Computed properties of Au3Cu3Bi2 (Amm2)

This crystal was modelled from Au3Cu3Sn2 (Amm2; itself made from Cu3Sn by substitution) by replacing Sn by Bi.

The geometry is from LDA (420 eV cutoff) under symmetry constraints. Values from the machine-learned potential PET-OMAD-S and r2SCAN follow a separate relaxation.

Computing times, on virtual CPUs of a shared Intel Xeon (Granite Rapids) server
Method | k-points | One run
LDA | 9×8×8 | 4 min on 2 CPUs
r2SCAN | 9×8×8 | 1.9 min on 2 CPUs
PET-OMAD-S | n/a | under 1 s on 1 CPU
One run is the wall time to compute the 8-atom cell from scratch, at fixed geometry with those k-points, plus any analysis of its bands, orbitals and charges, which differs between methods.

The cell's proportions changed by 29% as it relaxed. The density of states is a broadened average over interpolated bands, and can be 20% or more from the value at the Fermi level itself.

The crystal is orthorhombic (Amm2). Its primitive cell in fractional coordinates:
a, b, c = 4.172, 6.694, 6.694 Å; α, β, γ = 49.59°, 90°, 90°
Cu 0.5 0.1564 0.6985
Cu 0 0.875 0.875
Cu 0.5 0.6985 0.1564
Bi 0.5 0.712 0.712
Bi 0 0.3187 0.3187
Au 0 0.3137 0.7917
Au 0.5 0.1341 0.1341
Au 0 0.7917 0.3137

At 0 K, PET-OMAD-S finds no imaginary vibration in a supercell of 64 atoms. In LDA it is unstable against its elements.

Formation energy (eV/atom): LDA gives 0.101, PET-OMAD-S gives 0.072, r2SCAN gives 0.123
Volume per atom (Å³): LDA gives 17.79, PET-OMAD-S gives 18.19, r2SCAN gives 18.85
Bulk modulus (GPa): PET-OMAD-S gives 104
Density of states at E_F (states/eV per atom): LDA gives 0.36, r2SCAN gives 0.35

It has no band gap in LDA.